Relaxed structures: Lu2GaAlO6

In Lu2GaAlO6, a fraction x of the Lu atoms was replaced by Sc. Every composition used one cell of 20 atoms with 4 of these sites, and the atoms and the lattice relaxed.

LuScGaAlO6 (R3), relaxed in PBE (doubtful):
{"group": "R3", "cell": {"a": 5.24, "c": 13.671}, "sites": [["Al", "3a", 0, 0, 0.3501], ["Ga", "3a", 0, 0, 0.8562], ["Lu", "3a", 0, 0, 0.1295], ["O", "9b", 0.0557, 0.3549, 0.9233], ["O", "9b", 0.0696, 0.7266, 0.4178], ["Sc", "3a", 0, 0, 0.6409]]}
